Relaxed structures: In5P4Sb

In In5P4Sb, every In atom was replaced by Al or Ga. Each began in the structure of In5P4Sb, and the atoms and the lattice relaxed within its symmetry.

In5P4Sb (I-4m2), relaxed in r2SCAN (our DFT code):
{"group": "I-4m2", "cell": {"a": 4.271, "c": 30.123}, "sites": [["In", "2a", 0, 0, 0], ["In", "4e", 0, 0, 0.1915], ["In", "4e", 0, 0, 0.4045], ["P", "4f", 0, 0.5, 0.1435], ["P", "4f", 0, 0.5, 0.5478], ["Sb", "2d", 0, 0.5, 0.75]]}

In5P4Sb (I-4m2), relaxed in vdW-DF3-opt2 (Quantum ESPRESSO):
{"group": "I-4m2", "cell": {"a": 4.282, "c": 30.189}, "sites": [["In", "2a", 0, 0, 0], ["In", "4e", 0, 0, 0.1914], ["In", "4e", 0, 0, 0.4045], ["P", "4f", 0, 0.5, 0.1434], ["P", "4f", 0, 0.5, 0.5478], ["Sb", "2d", 0, 0.5, 0.75]]}

Al5P4Sb (I-4m2), relaxed in PBEsol (our DFT code):
{"group": "I-4m2", "cell": {"a": 3.965, "c": 27.978}, "sites": [["Al", "2a", 0, 0, 0], ["Al", "4e", 0, 0, 0.1904], ["Al", "4e", 0, 0, 0.4049], ["P", "4f", 0, 0.5, 0.1427], ["P", "4f", 0, 0.5, 0.5476], ["Sb", "2d", 0, 0.5, 0.75]]}

Al5P4Sb (I-4m2), relaxed in vdW-DF3-opt2 (Quantum ESPRESSO):
{"group": "I-4m2", "cell": {"a": 3.977, "c": 28.088}, "sites": [["Al", "2a", 0, 0, 0], ["Al", "4e", 0, 0, 0.1905], ["Al", "4e", 0, 0, 0.4049], ["P", "4f", 0, 0.5, 0.1428], ["P", "4f", 0, 0.5, 0.5476], ["Sb", "2d", 0, 0.5, 0.75]]}

Ga5P4Sb (I-4m2), relaxed in r2SCAN (our DFT code):
{"group": "I-4m2", "cell": {"a": 3.95, "c": 27.936}, "sites": [["Ga", "2a", 0, 0, 0], ["Ga", "4e", 0, 0, 0.191], ["Ga", "4e", 0, 0, 0.4045], ["P", "4f", 0, 0.5, 0.1433], ["P", "4f", 0, 0.5, 0.5477], ["Sb", "2d", 0, 0.5, 0.75]]}

Ga5P4Sb (I-4m2), relaxed in vdW-DF3-opt2 (Quantum ESPRESSO):
{"group": "I-4m2", "cell": {"a": 3.962, "c": 28.017}, "sites": [["Ga", "2a", 0, 0, 0], ["Ga", "4e", 0, 0, 0.191], ["Ga", "4e", 0, 0, 0.4046], ["P", "4f", 0, 0.5, 0.1432], ["P", "4f", 0, 0.5, 0.5477], ["Sb", "2d", 0, 0.5, 0.75]]}

Ga5P4Sb (I-4m2), held on the lattice of In5P4Sb, relaxed in r2SCAN (our DFT code):
{"group": "I-4m2", "cell": {"a": 4.271, "c": 30.122}, "sites": [["Ga", "2a", 0, 0, 0], ["Ga", "4e", 0, 0, 0.1918], ["Ga", "4e", 0, 0, 0.4044], ["P", "4f", 0, 0.5, 0.1436], ["P", "4f", 0, 0.5, 0.5478], ["Sb", "2d", 0, 0.5, 0.75]]}

Ga5P4Sb (I-4m2), held on the lattice of In5P4Sb, relaxed in PBEsol (our DFT code):
{"group": "I-4m2", "cell": {"a": 4.25, "c": 29.962}, "sites": [["Ga", "2a", 0, 0, 0], ["Ga", "4e", 0, 0, 0.1916], ["Ga", "4e", 0, 0, 0.4045], ["P", "4f", 0, 0.5, 0.1435], ["P", "4f", 0, 0.5, 0.5478], ["Sb", "2d", 0, 0.5, 0.75]]}

Ga5P4Sb (I-4m2), held on the lattice of In5P4Sb, relaxed in vdW-DF3-opt2 (Quantum ESPRESSO):
{"group": "I-4m2", "cell": {"a": 4.282, "c": 30.189}, "sites": [["Ga", "2a", 0, 0, 0], ["Ga", "4e", 0, 0, 0.1915], ["Ga", "4e", 0, 0, 0.4047], ["P", "4f", 0, 0.5, 0.1434], ["P", "4f", 0, 0.5, 0.5477], ["Sb", "2d", 0, 0.5, 0.75]]}
